Relaxed structures: Ga2AsSb

One point defect at a time was put into Ga2AsSb: As vacancy; As-on-Sb antisite; As interstitial. The perfect cell has 28 atoms. Its lattice was held, and the atoms relaxed.

A neutral As vacancy in Ga2AsSb (R3m), 28-atom cell, relaxed in PBEsol (GPAW):
{"group": "R3", "cell": {"a": 11.052, "c": 20.48}, "sites": [["As", "9b", 0.0425, 0.2362, 0.5449], ["As", "9b", 0.1408, 0.7091, 0.8801], ["Ga", "3a", 0, 0, 0.5103], ["Ga", "3a", 0, 0, 0.88], ["Ga", "9b", 0.0419, 0.2315, 0.1723], ["Ga", "9b", 0.0534, 0.2457, 0.6658], ["Ga", "9b", 0.1423, 0.7155, 0.5144], ["Ga", "9b", 0.1448, 0.7258, 0.0005], ["Sb", "3a", 0, 0, 0.3807], ["Sb", "9b", 0.0362, 0.1945, 0.0407], ["Sb", "9b", 0.1448, 0.7194, 0.3826]]}

A neutral As-on-Sb antisite in Ga2AsSb (R3m), 28-atom cell, relaxed in PBEsol (GPAW):
{"group": "R3", "cell": {"a": 11.052, "c": 20.48}, "sites": [["As", "3a", 0, 0, 0.1609], ["As", "3a", 0, 0, 0.661], ["As", "9b", 0.0473, 0.2366, 0.8261], ["As", "9b", 0.1441, 0.713, 0.1621], ["Ga", "3a", 0, 0, 0.2811], ["Ga", "3a", 0, 0, 0.7844], ["Ga", "9b", 0.0465, 0.2374, 0.4564], ["Ga", "9b", 0.0506, 0.2381, 0.947], ["Ga", "9b", 0.1417, 0.7135, 0.7911], ["Ga", "9b", 0.1518, 0.711, 0.2832], ["Sb", "9b", 0.0499, 0.241, 0.3269], ["Sb", "9b", 0.1432, 0.7177, 0.6614]]}

A neutral As interstitial in Ga2AsSb (R3m), 28-atom cell, relaxed in PBEsol (GPAW):
29
Lattice="6.2656 -1.2058 -6.8266 2.0885 -6.0291 6.8266 -4.1771 -4.8233 -6.8266" pbc="T T T"
As 1.909 -5.799 -11.112
As 3.319 -8.762 -9.848
Sb 2.056 -3.566 -7.709
Sb 0.01 -7.184 -7.631
Sb 4.18 -7.141 -7.648
Ga -0.04 -4.737 -6.755
Ga 4.126 -11.997 -6.73
Ga 2.097 -8.422 -6.725
Ga 4.125 -4.725 -6.67
As 1.988 -8.356 -4.276
As 0.055 -4.634 -4.297
As 4.128 -4.874 -4.229
As 2.194 -1.327 -4.216
Ga -2.138 -5.391 -3.576
Ga 0.141 -9.825 -3.485
Ga 4.021 -9.517 -3.511
Ga 6.072 -6.288 -3.507
Ga 2.002 -5.997 -3.506
Ga 4.272 -2.504 -3.434
Ga 0.029 -2.304 -3.44
Sb -0.058 -9.605 -0.879
Sb 2.09 -6.036 -0.883
Sb 6.201 -6.027 -0.866
Sb -0.014 -2.375 -0.788
Ga -0.006 -7.199 0.074
Ga 2.1 -3.621 0.059
Ga 4.157 -7.231 0.166
As 2.116 -4.442 2.368
As -0.076 -7.398 2.525
